Computed properties of LuCr2AlO6 (R3)

This crystal was modelled from ScCr2AlO6 (R3) by replacing Sc by Lu.

Method
We optimised the atoms and lattice with plane-wave HSE06 in our DFT code, keeping the symmetry. We then ran PBEsol+U (VASP; U = 3 eV on Cr d) on the result. For comparison we relaxed it with r2SCAN (our DFT code).

Computing times, on virtual CPUs of a shared AMD EPYC server
Method | k-points | One run
HSE06 (our DFT code) | 3×3×3 | 68 s on 1 CPU
r2SCAN (our DFT code) | 7×7×7 | 2.5 min on 1 CPU
PBEsol+U (VASP) | 7×7×7 | not given
r2SCAN+rVV10 (our DFT code) | 7×7×7 | 89 s on 1 CPU
TASK (VASP) | 7×7×7 | not given
HSEsol (our DFT code) | 3×3×3 | 60 s on 1 CPU
PBEsol+DMFT (w2dynamics) | 8×8×8 | not given
One run is the wall time to compute the 10-atom cell from scratch, at fixed geometry with those k-points, plus any analysis of its bands, orbitals and charges, which differs between methods. Semilocal runs correct the energies, forces and stresses of HSE06 (our DFT code) and HSEsol (our DFT code) for a coarse k-mesh, and a single run's time leaves them out. DMFT's k-points and times are for primitive cells, which can have fewer atoms, and one run covers its bands and all the iterations of its loop.

The HSE06 k-mesh is coarse, which can put its gap about 0.05 eV off. Bulk LuCr2AlO6 was computed with parallel spins. At its relaxed geometry under PBEsol, the lower of two antiparallel starts ends within 15 meV per magnetic atom, so the true order is left open.

Properties
Band gap (eV): HSE06 gives 4.26, r2SCAN gives 2.37, PBEsol+U gives 2.45
Formation energy (eV/atom): HSE06 gives −2.817, r2SCAN gives −2.938
Spin moment per atom (μB): HSE06 gives 0.60, r2SCAN gives 0.60, PBEsol+U gives 0.60
Volume per atom (Å³): HSE06 gives 10.22, r2SCAN gives 10.24
Bulk modulus (GPa): HSE06 gives 216, r2SCAN gives 215
Shear modulus (GPa): HSE06 gives 109, r2SCAN gives 105

Dynamical mean-field theory (PBEsol+DMFT in w2dynamics; U = 5.7 eV and J = 0.7 eV on Cr d; a static U of 8 eV on O p; no 4f states) describes the paramagnet at 600 K. Such results depend on U and J, and a gap is typically 0.6 eV off. The paramagnet is an insulator, whose states are 81% Cr d just below the gap and 88% just above. It has a gap of about 2.8 eV and unscreened d moments of up to 2.9 μB.

Stability
At 0 K, PBEsol in our DFT code finds no imaginary vibration at the zone centre.

Structure
The crystal is trigonal (R3). Its primitive cell in extended XYZ format, in Å:
10
Lattice="-4.5467 -1.4705 2.547 -4.5467 2.941 0 -4.5467 -1.4705 -2.547" pbc="T T T"
O -8.268 1.33 -0.56
O -8.268 -0.179 1.432
O -8.268 -1.15 -0.871
O -6.109 -1.463 0.921
O -6.109 -0.066 -1.728
O -6.109 1.529 0.807
Al -6.941 0 0
Lu -13.532 0 0
Cr -9.68 0 0
Cr -2.774 0 0